Relaxed structures: La2ZnMoO6

In La2ZnMoO6, every Zn atom was replaced by Mg or Ca. Each began in the structure of La2ZnMoO6, and the atoms and the lattice relaxed within its symmetry.

La2ZnMoO6 (R-3), spin-polarized, unstable to distortion according to a learned potential, relaxed in PBE (VASP):
{"group": "R-3", "cell": {"a": 5.772, "c": 13.528}, "sites": [["La", "6c", 0, 0, 0.2488], ["Mo", "3a", 0, 0, 0], ["O", "18f", 0.0088, 0.5933, 0.7491], ["Zn", "3b", 0, 0, 0.5]]}

La2CaMoO6 (R-3), spin-polarized, relaxed in PBE (VASP):
{"group": "R-3", "cell": {"a": 5.978, "c": 13.975}, "sites": [["Ca", "3b", 0, 0, 0.5], ["La", "6c", 0, 0, 0.2334], ["Mo", "3a", 0, 0, 0], ["O", "18f", 0.0354, 0.6234, 0.7515]]}
